Relaxed structures: BaSr2Ti3O9

One point defect at a time was put into BaSr2Ti3O9: O vacancy (site 2 of 4); Sr vacancy. The perfect cell has 30 atoms. Its lattice was held, and the atoms relaxed.

BaSr2Ti3O9 (Cmmm), relaxed in PBE (Quantum ESPRESSO):
{"group": "Cmmm", "cell": {"a": 5.617, "b": 16.827, "c": 3.967}, "sites": [["Ba", "2a", 0, 0, 0], ["O", "2b", 0, 0.5, 0], ["O", "4f", 0.25, 0.25, 0.5], ["O", "4i", 0, 0.17, 0], ["O", "8q", 0.2461, 0.4148, 0.5], ["Sr", "4i", 0, 0.3333, 0], ["Ti", "2c", 0, 0.5, 0.5], ["Ti", "4j", 0, 0.1684, 0.5]]}

A neutral O vacancy (site 2 of 4) in BaSr2Ti3O9 (Cmmm), 30-atom cell, spin-polarized, relaxed in PBE (Quantum ESPRESSO):
{"group": "C2/m", "cell": {"a": 11.234, "b": 7.934, "c": 8.87, "beta": 108.46}, "sites": [["Ba", "4i", 0.2496, 0.5, 0.9994], ["O", "2b", 0, 0.5, 0], ["O", "4f", 0.25, 0.25, 0.5], ["O", "4h", 0, 0.2396, 0.5], ["O", "4i", 0.1564, 0.5, 0.6594], ["O", "4i", 0.1756, 0, 0.6672], ["O", "8j", 0.0794, 0.2388, 0.8331], ["O", "8j", 0.1626, 0.2362, 0.1668], ["Sr", "4i", 0.0852, 0.5, 0.3412], ["Sr", "4i", 0.086, 0, 0.3415], ["Ti", "4g", 0, 0.2591, 0], ["Ti", "8j", 0.1659, 0.249, 0.664]]}
